Sc4SbTeSeS (P2/m)

Sc4SbTeSeS was derived from Sc4SbTeSe2 (P2/m) by replacing 50% of the Se by S in an ordered pattern.

The geometry is from r2SCAN (our DFT code, 500 eV cutoff) under symmetry constraints. Values from the hybrid HSE06 (our DFT code), PBEsol (our DFT code) and the machine-learned potential PET-MAD-S 1.6 follow a separate relaxation.

Computing times, on virtual CPUs of a shared AMD EPYC server
Method | k-points | One run
r2SCAN (our DFT code) | 5×9×5 | 84 s on 1 CPU
r2SCAN (VASP) | 5×9×5 | not given
PBEsol (our DFT code) | 5×9×5 | 37 s on 1 CPU
LAK (VASP) | 5×9×5 | not given
r2SCAN-L (VASP) | 5×9×5 | not given
HSE06 (our DFT code) | 4×7×4 | 88 s on 2 CPUs
PET-MAD-S 1.6 | n/a | under 1 s on 1 CPU
One run is the wall time to compute the 8-atom cell from scratch, at fixed geometry with those k-points, plus any analysis of its bands, orbitals and charges, which differs between methods.

The formation energy's elemental references include the S8 molecule. HSE06 tends to make a metal's bands too wide and its moments too large, so a GGA is often nearer to measurement. The density of states is a broadened average over interpolated bands, and can be 20% or more from the value at the Fermi level itself.

The crystal is monoclinic (P2/m). Its primitive cell in fractional coordinates:
a, b, c = 6.861, 3.928, 6.93 Å; α, β, γ = 90°, 109.03°, 90°
Sc 0.2198 0 0.7102
Sc 0.7802 0 0.2898
Sc 0.2403 0.5 0.278
Sc 0.7597 0.5 0.722
S 0 0.5 0.5
Se 0.5 0 0.5
Sb 0 0 0
Te 0.5 0.5 0

At 0 K, PBEsol finds no imaginary vibration at the zone centre. Its r2SCAN energy of mixing from Sc4SbTeSe2 and Sc4SbTeS2 in the P2/m structure is −7 meV/atom.

Property | r2SCAN | HSE06 | PBEsol | PET-MAD-S 1.6
Formation energy (eV/atom) | −1.598 | −1.548 | −1.473 | −1.587
Volume per atom (Å³) | 22.07 | 21.80 | 21.21 | 22.00
Bulk modulus (GPa) | 80 | 82 | 83 | 74
Density of states within 0.4 eV of E_F (states/eV per atom) | 0.49 | 0.37 | 0.48 | n/a
Shear modulus (GPa) | 49 | 50 | 49 | 44
Debye temperature from elasticity (K) | 366 | 370 | 362 | 347

It has no band gap in r2SCAN, and the states at the Fermi level are mainly Sc d. It has none in HSE06 either.